Relaxed structures: Ta2Co

Films of Ta2Co with (100) faces were cut to different thicknesses. Each has the bulk's composition, and bare surfaces. The in-plane lattice was held at the bulk's, and all atoms relaxed.

Ta2Co (I4/mcm), relaxed in r2SCAN+rVV10:
{"group": "I4/mcm", "cell": {"a": 6.063, "c": 4.951}, "sites": [["Co", "4a", 0, 0, 0.25], ["Ta", "8h", 0.1613, 0.3387, 0.5]]}

The (100) surface of Ta2Co (I4/mcm), 6.1 Å film, relaxed in r2SCAN:
12
Lattice="6.0794 0 0 0 4.9662 0 0 0 17.9807" pbc="T T F"
Ta 4.973 0 6.729
Ta 1.107 2.483 6.729
Co 3.04 1.242 7.411
Co 3.04 3.725 7.411
Ta 0.988 0 8.459
Ta 5.092 2.483 8.459
Ta 4.027 0 9.522
Ta 2.052 2.483 9.522
Co 0 1.242 10.57
Co 0 3.725 10.57
Ta 1.933 0 11.252
Ta 4.146 2.483 11.252

The (100) surface of Ta2Co (I4/mcm), 6.1 Å film, relaxed in PBEsol:
12
Lattice="6.0593 0 0 0 4.922 0 0 0 17.9807" pbc="T T F"
Ta 4.983 0 6.75
Ta 1.077 2.461 6.75
Co 3.03 1.23 7.398
Co 3.03 3.691 7.398
Ta 0.99 0 8.47
Ta 5.069 2.461 8.47
Ta 4.019 0 9.511
Ta 2.04 2.461 9.511
Co 0 1.23 10.583
Co 0 3.691 10.583
Ta 1.953 0 11.231
Ta 4.106 2.461 11.231

The (100) surface of Ta2Co (I4/mcm), 6.1 Å film, relaxed in r2SCAN+rVV10:
12
Lattice="6.0639 0 0 0 4.9496 0 0 0 17.9807" pbc="T T F"
Ta 4.964 0 6.725
Ta 1.1 2.475 6.725
Co 3.032 1.237 7.414
Co 3.032 3.712 7.414
Ta 0.984 0 8.461
Ta 5.08 2.475 8.461
Ta 4.016 0 9.52
Ta 2.048 2.475 9.52
Co 0 1.237 10.567
Co 0 3.712 10.567
Ta 1.932 0 11.255
Ta 4.132 2.475 11.255

The (100) surface of Ta2Co (I4/mcm), 9.1 Å film, relaxed in r2SCAN:
18
Lattice="6.0794 0 0 0 4.9662 0 0 0 21.0105" pbc="T T F"
Ta 4.995 0 6.71
Ta 1.085 2.483 6.71
Co 3.04 1.242 7.435
Co 3.04 3.725 7.435
Ta 0.983 0 8.447
Ta 5.097 2.483 8.447
Ta 4.036 0 9.516
Ta 2.044 2.483 9.516
Co 0 1.242 10.505
Co 0 3.725 10.505
Ta 2.044 0 11.494
Ta 4.036 2.483 11.494
Ta 5.097 0 12.563
Ta 0.983 2.483 12.563
Co 3.04 1.242 13.576
Co 3.04 3.725 13.576
Ta 1.085 0 14.3
Ta 4.995 2.483 14.3

The (100) surface of Ta2Co (I4/mcm), 9.1 Å film, relaxed in PBEsol:
18
Lattice="6.0593 0 0 0 4.922 0 0 0 21.0105" pbc="T T F"
Ta 5.002 0 6.738
Ta 1.057 2.461 6.738
Co 3.03 1.23 7.431
Co 3.03 3.691 7.431
Ta 0.984 0 8.463
Ta 5.075 2.461 8.463
Ta 4.014 0 9.519
Ta 2.046 2.461 9.519
Co 0 1.23 10.505
Co 0 3.691 10.505
Ta 2.046 0 11.492
Ta 4.014 2.461 11.492
Ta 5.075 0 12.548
Ta 0.984 2.461 12.548
Co 3.03 1.23 13.579
Co 3.03 3.691 13.579
Ta 1.057 0 14.272
Ta 5.002 2.461 14.272

The (100) surface of Ta2Co (I4/mcm), 9.1 Å film, relaxed in r2SCAN+rVV10:
18
Lattice="6.0639 0 0 0 4.9496 0 0 0 21.0105" pbc="T T F"
Ta 4.985 0 6.713
Ta 1.079 2.475 6.713
Co 3.032 1.237 7.439
Co 3.032 3.712 7.439
Ta 0.98 0 8.453
Ta 5.083 2.475 8.453
Ta 4.023 0 9.518
Ta 2.041 2.475 9.518
Co 0 1.237 10.505
Co 0 3.712 10.505
Ta 2.041 0 11.492
Ta 4.023 2.475 11.492
Ta 5.083 0 12.557
Ta 0.98 2.475 12.557
Co 3.032 1.237 13.572
Co 3.032 3.712 13.572
Ta 1.079 0 14.298
Ta 4.985 2.475 14.298

The (100) surface of Ta2Co (I4/mcm), 12.1 Å film, relaxed in r2SCAN:
24
Lattice="6.0794 0 0 0 4.9662 0 0 0 24.0403" pbc="T T F"
Ta 4.996 0 6.706
Ta 1.084 2.483 6.706
Co 3.04 1.242 7.429
Co 3.04 3.725 7.429
Ta 0.977 0 8.451
Ta 5.103 2.483 8.451
Ta 4.017 0 9.506
Ta 2.063 2.483 9.506
Co 0 1.242 10.526
Co 0 3.725 10.526
Ta 2.044 0 11.483
Ta 4.035 2.483 11.483
Ta 5.084 0 12.558
Ta 0.995 2.483 12.558
Co 3.04 1.242 13.514
Co 3.04 3.725 13.514
Ta 0.977 0 14.535
Ta 5.102 2.483 14.535
Ta 4.016 0 15.59
Ta 2.063 2.483 15.59
Co 0 1.242 16.612
Co 0 3.725 16.612
Ta 1.956 0 17.334
Ta 4.123 2.483 17.334

The (100) surface of Ta2Co (I4/mcm), 12.1 Å film, relaxed in PBEsol:
24
Lattice="6.0593 0 0 0 4.922 0 0 0 24.0403" pbc="T T F"
Ta 5.002 0 6.736
Ta 1.057 2.461 6.736
Co 3.03 1.23 7.432
Co 3.03 3.691 7.432
Ta 0.975 0 8.47
Ta 5.085 2.461 8.47
Ta 3.994 0 9.511
Ta 2.065 2.461 9.511
Co 0 1.23 10.531
Co 0 3.691 10.531
Ta 2.038 0 11.481
Ta 4.021 2.461 11.481
Ta 5.068 0 12.559
Ta 0.992 2.461 12.559
Co 3.03 1.23 13.509
Co 3.03 3.691 13.509
Ta 0.964 0 14.529
Ta 5.095 2.461 14.529
Ta 4.004 0 15.57
Ta 2.055 2.461 15.57
Co 0 1.23 16.608
Co 0 3.691 16.608
Ta 1.973 0 17.304
Ta 4.087 2.461 17.304

The (100) surface of Ta2Co (I4/mcm), 12.1 Å film, relaxed in r2SCAN+rVV10:
24
Lattice="6.0639 0 0 0 4.9496 0 0 0 24.0403" pbc="T T F"
Ta 4.986 0 6.711
Ta 1.077 2.475 6.711
Co 3.032 1.237 7.437
Co 3.032 3.712 7.437
Ta 0.975 0 8.46
Ta 5.089 2.475 8.46
Ta 4.005 0 9.512
Ta 2.059 2.475 9.512
Co 0 1.237 10.528
Co 0 3.712 10.528
Ta 2.04 0 11.484
Ta 4.024 2.475 11.484
Ta 5.072 0 12.556
Ta 0.992 2.475 12.556
Co 3.032 1.237 13.512
Co 3.032 3.712 13.512
Ta 0.973 0 14.528
Ta 5.091 2.475 14.528
Ta 4.006 0 15.581
Ta 2.057 2.475 15.581
Co 0 1.237 16.603
Co 0 3.712 16.603
Ta 1.954 0 17.329
Ta 4.109 2.475 17.329
